Relaxed structures: NbS2

In NbS2, one Nb atom in 8 was replaced by Ni or Zn. All runs used one cell of 24 atoms, in which the atoms and the lattice relaxed.

NbS2 (P63/mmc), relaxed in optPBE-vdW (VASP):
{"group": "P6_3/mmc", "cell": {"a": 3.359, "c": 12.292}, "sites": [["Nb", "2b", 0, 0, 0.25], ["S", "4f", "1/3", "2/3", 0.6224]]}

Ni substituting for Nb in NbS2 (P63/mmc), 1 in 8, relaxed in r2SCAN+D3(BJ) (our DFT code):
{"group": "P-6m2", "cell": {"a": 6.621, "c": 11.947}, "sites": [["Nb", "1b", 0, 0, 0.5], ["Nb", "3j", 0.0082, 0.5041, 0], ["Nb", "3k", 0.0101, 0.505, 0.5], ["Ni", "1a", 0, 0, 0], ["S", "2h", "1/3", "2/3", 0.3655], ["S", "2i", "2/3", "1/3", 0.1294], ["S", "6n", 0.1635, 0.327, 0.1277], ["S", "6n", 0.3354, 0.1677, 0.3711]]}

Ni substituting for Nb in NbS2 (P63/mmc), 1 in 8, relaxed in rVV10 (our DFT code):
{"group": "P-6m2", "cell": {"a": 6.703, "c": 12.021}, "sites": [["Nb", "1b", 0, 0, 0.5], ["Nb", "3j", 0.0075, 0.5038, 0], ["Nb", "3k", 0.0068, 0.5034, 0.5], ["Ni", "1a", 0, 0, 0], ["S", "2h", "1/3", "2/3", 0.3655], ["S", "2i", "2/3", "1/3", 0.1304], ["S", "6n", 0.1645, 0.329, 0.1292], ["S", "6n", 0.3349, 0.1674, 0.3695]]}

Ni substituting for Nb in NbS2 (P63/mmc), 1 in 8, relaxed in optPBE-vdW (VASP):
{"group": "P-6m2", "cell": {"a": 6.672, "c": 12.323}, "sites": [["Nb", "1b", 0, 0, 0.5], ["Nb", "3j", 0.0073, 0.5037, 0], ["Nb", "3k", 0.0072, 0.5036, 0.5], ["Ni", "1a", 0, 0, 0], ["S", "2h", "1/3", "2/3", 0.3692], ["S", "2i", "2/3", "1/3", 0.1268], ["S", "6n", 0.1651, 0.3303, 0.1259], ["S", "6n", 0.3348, 0.1674, 0.3732]]}

Ni substituting for Nb in NbS2 (P63/mmc), 1 in 8, relaxed in HSE06+D3(BJ) (our DFT code):
{"group": "P-6m2", "cell": {"a": 6.514, "c": 11.444}, "sites": [["Nb", "1b", 0, 0, 0.5], ["Nb", "3j", 0.0094, 0.5047, 0], ["Nb", "3k", 0.0122, 0.5061, 0.5], ["Ni", "1a", 0, 0, 0], ["S", "2h", "1/3", "2/3", 0.3581], ["S", "2i", "2/3", "1/3", 0.1347], ["S", "6n", 0.1622, 0.3244, 0.1328], ["S", "6n", 0.3362, 0.1681, 0.3665]]}

Zn substituting for Nb in NbS2 (P63/mmc), 1 in 8, relaxed in r2SCAN+D3(BJ) (our DFT code):
{"group": "P-6m2", "cell": {"a": 6.68, "c": 11.956}, "sites": [["Nb", "1b", 0, 0, 0.5], ["Nb", "3j", 0.0141, 0.5071, 0], ["Nb", "3k", 0.0104, 0.5052, 0.5], ["S", "2h", "1/3", "2/3", 0.3669], ["S", "2i", "2/3", "1/3", 0.1271], ["S", "6n", 0.1703, 0.3405, 0.1321], ["S", "6n", 0.3352, 0.1676, 0.3716], ["Zn", "1a", 0, 0, 0]]}

Zn substituting for Nb in NbS2 (P63/mmc), 1 in 8, relaxed in rVV10 (our DFT code):
{"group": "P-6m2", "cell": {"a": 6.769, "c": 11.979}, "sites": [["Nb", "1b", 0, 0, 0.5], ["Nb", "3j", 0.0138, 0.5069, 0], ["Nb", "3k", 0.0011, 0.5006, 0.5], ["S", "2h", "1/3", "2/3", 0.3686], ["S", "2i", "2/3", "1/3", 0.1284], ["S", "6n", 0.1709, 0.3419, 0.1339], ["S", "6n", 0.3334, 0.1667, 0.369], ["Zn", "1a", 0, 0, 0]]}

Zn substituting for Nb in NbS2 (P63/mmc), 1 in 8, relaxed in optPBE-vdW (VASP):
{"group": "P-6m2", "cell": {"a": 6.734, "c": 12.324}, "sites": [["Nb", "1b", 0, 0, 0.5], ["Nb", "3j", 0.0133, 0.5067, 0], ["Nb", "3k", 0.0071, 0.5036, 0.5], ["S", "2h", "1/3", "2/3", 0.3705], ["S", "2i", "2/3", "1/3", 0.1247], ["S", "6n", 0.1714, 0.3428, 0.1301], ["S", "6n", 0.3347, 0.1673, 0.3737], ["Zn", "1a", 0, 0, 0]]}

Zn substituting for Nb in NbS2 (P63/mmc), 1 in 8, relaxed in HSE06+D3(BJ) (our DFT code):
{"group": "P-6m2", "cell": {"a": 6.582, "c": 11.427}, "sites": [["Nb", "1b", 0, 0, 0.5], ["Nb", "3j", 0.0156, 0.5078, 0], ["Nb", "3k", 0.0126, 0.5063, 0.5], ["S", "2h", "1/3", "2/3", 0.3604], ["S", "2i", "2/3", "1/3", 0.132], ["S", "6n", 0.1706, 0.3411, 0.1381], ["S", "6n", 0.3362, 0.1681, 0.3668], ["Zn", "1a", 0, 0, 0]]}
